Relaxed structures: Mg2Pb3SnS6

One point defect at a time was put into Mg2Pb3SnS6: Mg vacancy (site 1 of 2); S interstitial. The perfect cell has 36 atoms. Its lattice was held, and the atoms relaxed.

Mg2Pb3SnS6 (P3m1), relaxed in PBE (GPAW):
{"group": "P3m1", "cell": {"a": 4.027, "c": 20.136}, "sites": [["Mg", "1a", 0, 0, 0.5135], ["Mg", "1c", "2/3", "1/3", 0.6568], ["Pb", "1a", 0, 0, 0.9907], ["Pb", "1b", "1/3", "2/3", 0.3523], ["Pb", "1c", "2/3", "1/3", 0.1715], ["S", "1a", 0, 0, 0.2622], ["S", "1a", 0, 0, 0.7261], ["S", "1b", "1/3", "2/3", 0.0813], ["S", "1b", "1/3", "2/3", 0.5858], ["S", "1c", "2/3", "1/3", 0.4458], ["S", "1c", "2/3", "1/3", 0.8997], ["Sn", "1b", "1/3", "2/3", 0.8143]]}

A neutral Mg vacancy (site 1 of 2) in Mg2Pb3SnS6 (P3m1), 36-atom cell, relaxed in PBE (GPAW):
35
Lattice="6.0403 3.4874 0 6.0403 -3.4874 0 0 0 -20.1364" pbc="T T T"
S 4.05 -2.338 -18.744
S 2.005 1.144 -18.605
S 6.052 1.179 -18.605
Pb 2.02 -1.166 -16.566
Pb 6.043 -1.112 -16.538
Pb 3.985 2.297 -16.538
S 6.038 -3.486 -15.114
S 4.01 0.013 -14.847
S 8.034 0.008 -14.847
Pb 4.049 -2.338 -12.804
Pb 7.947 -2.336 -12.837
Pb 5.997 1.26 -12.837
S 9.845 -1.251 -11.194
S 2.131 -1.23 -11.232
S 6.006 -0.926 -11.194
Mg 7.976 0.011 -9.705
Mg 3.979 0.062 -9.705
S 3.852 -2.224 -8.411
S 6.049 0.967 -8.126
S 2.187 1.253 -8.126
Mg 5.905 -1.359 -7.154
Mg 10.169 -0.947 -7.154
Mg 2.033 -1.174 -7.025
S 5.885 -3.398 -5.512
S 4.064 -0.317 -5.346
S 8.347 0.126 -5.346
Sn 4.055 -2.341 -3.774
Sn 2.083 1.15 -3.816
Sn 6.086 1.109 -3.816
S 5.923 -1.252 -2.264
S 10.086 -1.016 -2.264
S 2.198 -1.269 -2.217
Pb 0.039 -0.023 -0.138
Pb 4.035 0.005 -0.137
Pb 8.054 -0.009 -0.137

A neutral Mg vacancy (site 1 of 2) in Mg2Pb3SnS6 (P3m1), 36-atom cell, relaxed in PBEsol (VASP):
35
Lattice="5.944 3.4318 0 5.944 -3.4318 0 0 0 -19.895" pbc="T T T"
S 3.986 -2.301 -18.489
S 1.966 1.13 -18.352
S 5.949 1.164 -18.352
Pb 1.998 -1.154 -16.389
Pb 9.867 -1.165 -16.37
Pb 5.942 -1.099 -16.37
S 5.943 -3.431 -14.907
S 3.945 0.013 -14.66
S 7.906 0.008 -14.66
Pb 3.996 -2.307 -12.7
Pb 7.827 -2.305 -12.725
Pb 5.91 1.238 -12.725
S 2.091 -1.207 -11.098
S 9.712 -1.223 -11.068
S 5.915 -0.936 -11.068
Mg 3.924 0.047 -9.629
Mg 7.865 0.011 -9.629
S 3.814 -2.202 -8.307
S 5.953 0.976 -8.038
S 2.131 1.22 -8.038
Mg 5.834 -1.324 -7.064
Mg 10.007 -0.958 -7.064
Mg 1.995 -1.152 -6.96
S 5.792 -3.344 -5.397
S 3.991 -0.286 -5.278
S 8.187 0.118 -5.278
Sn 2.036 1.133 -3.758
Sn 5.981 1.102 -3.758
Sn 3.985 -2.301 -3.706
S 2.14 -1.236 -2.152
S 5.837 -1.22 -2.184
S 9.919 -1.013 -2.184
Pb 0.043 -0.025 -0.156
Pb 3.969 0.02 -0.144
Pb 7.911 -0.015 -0.144

A neutral S interstitial in Mg2Pb3SnS6 (P3m1), 36-atom cell, relaxed in PBE (GPAW):
37
Lattice="6.0403 3.4874 0 6.0403 -3.4874 0 0 0 -20.1364" pbc="T T T"
S 10.038 1.146 -18.483
S 1.933 1.113 -18.402
S 5.958 1.118 -18.402
Pb 5.989 -1.192 -16.704
Pb 3.972 2.293 -16.71
Pb 7.999 2.293 -16.71
S 3.984 -0.016 -14.872
S 6.005 3.458 -14.872
S 8.027 -0.015 -14.842
Pb 10.048 1.151 -13.156
Pb 8.019 -2.333 -13.144
Pb 6.016 1.137 -13.144
S 6.072 -1.144 -11.235
S 4.009 2.309 -11.24
S 8.031 2.317 -11.24
Mg 4 -0.012 -10.001
Mg 8.104 0.029 -9.987
Mg 6.016 3.47 -10.001
S 4.116 -2.273 -8.561
S 2.059 1.169 -8.46
S 6.069 1.199 -8.46
Mg 6.017 -1.176 -7.53
Mg 1.939 -0.96 -7
Mg 4.165 2.159 -7
S 8.682 0.363 -5.876
S 6.949 -0.638 -5.362
S 3.763 0.174 -5.439
S 6.059 3.172 -5.439
Sn 1.861 0.912 -3.691
Sn 5.747 1.155 -3.691
Sn 4.044 -2.315 -3.498
S 9.914 -1.102 -1.94
S 8.029 2.162 -1.94
S 5.938 -1.221 -1.744
Pb 7.965 -0.051 -0.114
Pb 3.945 -0.032 -0.139
Pb 5.972 3.432 -0.139

A neutral S interstitial in Mg2Pb3SnS6 (P3m1), 36-atom cell, relaxed in PBEsol (VASP):
37
Lattice="5.944 3.4318 0 5.944 -3.4318 0 0 0 -19.895" pbc="T T T"
S 9.823 1.096 -18.27
S 1.903 1.072 -18.231
S 5.843 1.112 -18.231
Pb 5.88 -1.181 -16.501
Pb 9.835 -1.181 -16.493
Pb 7.857 2.245 -16.493
S 3.923 -0.037 -14.712
S 7.881 -0.026 -14.688
S 11.837 -0.016 -14.712
Pb 1.954 1.128 -12.966
Pb 5.917 1.128 -12.966
Pb 9.878 1.128 -12.962
S 5.977 -1.125 -11.149
S 3.942 2.269 -11.104
S 7.899 2.28 -11.104
Mg 5.951 -3.422 -9.844
Mg 3.975 0.001 -9.844
Mg 7.944 0.011 -9.778
S 4.074 -2.224 -8.517
S 7.934 -2.242 -8.341
S 5.988 1.129 -8.341
Mg 5.771 -1.244 -7.084
Mg 1.867 -0.864 -6.939
Mg 4.148 2.049 -6.939
S 8.632 0.408 -6.072
S 3.831 0.052 -5.405
S 5.923 3.291 -5.405
S 7.05 -0.505 -5.16
Sn 1.896 0.916 -3.559
Sn 9.876 1.126 -3.627
Sn 5.704 1.184 -3.559
S 5.816 -1.218 -1.964
S 9.73 -1.141 -1.876
S 7.84 2.133 -1.876
Pb 3.866 -0.052 -0.141
Pb 7.799 -0.073 -0.106
Pb 5.851 3.374 -0.141
